Relaxed structures: GeSi2

One point defect at a time was put into GeSi2: Ge vacancy (site 1 of 4); Si-on-Ge antisite (site 3 of 4); Ge vacancy (site 4 of 4). The perfect cell has 36 atoms. Its lattice was held, and the atoms relaxed.

A neutral Ge vacancy (site 1 of 4) in GeSi2 (Cm), 36-atom cell, relaxed in PBE (GPAW):
35
Lattice="-7.3044 -5.8816 0.0003 7.3044 -5.8816 -0.0003 -2.5847 0 9.011" pbc="T T T"
Si 3.559 -7.713 0.641
Si 3.559 -4.05 0.641
Si -3.758 -5.882 0.734
Si 0.165 -9.799 1.169
Si 0.161 -5.882 1.18
Si 0.165 -1.964 1.169
Si 1.429 -7.835 1.754
Si -5.909 -5.882 1.775
Si 1.429 -3.928 1.754
Si -1.991 -9.82 2.239
Si -1.991 -1.943 2.239
Si -1.966 -5.882 2.269
Ge -2.179 -7.832 3.679
Ge 5.124 -5.882 3.68
Ge -2.179 -3.931 3.679
Ge 1.735 -7.847 4.186
Ge -5.566 -5.882 4.188
Ge 1.735 -3.916 4.186
Si -4.309 -7.839 4.846
Si -4.309 -3.924 4.846
Si 2.97 -5.882 4.888
Si -7.722 -5.882 5.309
Si -0.401 -7.8 5.359
Si -0.401 -3.964 5.359
Ge -0.654 -9.809 6.684
Ge -0.654 -1.954 6.684
Ge -0.412 -5.882 6.876
Si -3.95 -7.828 7.195
Si -3.95 -3.935 7.195
Si 3.179 -5.882 7.253
Si -2.843 -9.837 7.837
Si -2.706 -5.882 7.826
Si -2.843 -1.926 7.837
Ge -6.116 -7.886 8.348
Ge -6.116 -3.877 8.348

A neutral Si-on-Ge antisite (site 3 of 4) in GeSi2 (Cm), 36-atom cell, relaxed in PBE (GPAW):
36
Lattice="-7.3044 -5.8816 0.0003 7.3044 -5.8816 -0.0003 -2.5847 0 9.011" pbc="T T T"
Si 3.553 -7.838 0.731
Si -3.751 -5.882 0.728
Si 3.553 -3.926 0.731
Si 0.159 -9.807 1.183
Si 0.165 -5.882 1.177
Si 0.159 -1.956 1.183
Si 1.397 -7.844 1.78
Si -5.902 -5.882 1.779
Si 1.397 -3.919 1.78
Si -1.973 -9.835 2.301
Si -1.969 -5.882 2.276
Si -1.973 -1.928 2.301
Ge -2.174 -7.847 3.676
Si 5.134 -5.882 3.672
Ge -2.174 -3.916 3.676
Ge 1.749 -7.836 4.193
Ge -5.576 -5.882 4.194
Ge 1.749 -3.927 4.193
Si -4.312 -7.84 4.849
Si 3.037 -5.882 4.827
Si -4.312 -3.923 4.849
Si -0.409 -7.839 5.312
Si -7.75 -5.882 5.286
Si -0.409 -3.925 5.312
Ge -0.64 -9.804 6.685
Ge -0.639 -5.882 6.691
Ge -0.64 -1.959 6.685
Si -3.967 -7.842 7.198
Si 3.344 -5.882 7.187
Si -3.967 -3.921 7.198
Si -2.782 -9.802 7.842
Si -2.782 -5.882 7.84
Si -2.782 -1.961 7.842
Ge -6.114 -7.842 8.348
Ge 1.193 -5.882 8.342
Ge -6.114 -3.921 8.348

A neutral Ge vacancy (site 4 of 4) in GeSi2 (Cm), 36-atom cell, relaxed in PBE (GPAW):
35
Lattice="-7.3044 -5.8816 0.0003 7.3044 -5.8816 -0.0003 -2.5847 0 9.011" pbc="T T T"
Si -3.764 -5.893 0.739
Si 3.54 -3.909 0.738
Si 3.485 -7.842 0.77
Si 0.159 -9.8 1.185
Si 0.159 -5.884 1.185
Si 0.146 -1.961 1.195
Si -5.915 -5.882 1.787
Si 1.389 -3.92 1.787
Si 1.346 -7.842 1.873
Si -1.984 -9.818 2.292
Si -1.984 -5.866 2.292
Si -1.993 -1.961 2.285
Ge -2.031 -7.842 3.71
Ge 5.032 -5.905 3.715
Ge -2.272 -3.898 3.716
Ge -5.569 -5.847 4.203
Ge 1.735 -3.956 4.203
Si -4.234 -7.842 4.841
Si 2.83 -6.053 4.852
Si -4.475 -3.75 4.852
Si 0.005 -7.842 5.133
Si -7.745 -5.892 5.312
Si -0.44 -3.911 5.311
Ge -0.569 -9.739 6.617
Ge -0.569 -5.945 6.617
Ge -0.643 -1.961 6.711
Si -3.957 -7.842 7.192
Si 3.329 -5.894 7.181
Si -3.976 -3.909 7.182
Si -2.737 -9.784 7.794
Si -2.737 -5.9 7.794
Si -2.789 -1.961 7.854
Ge -6.104 -7.842 8.348
Ge 1.188 -5.878 8.371
Ge -6.117 -3.925 8.371
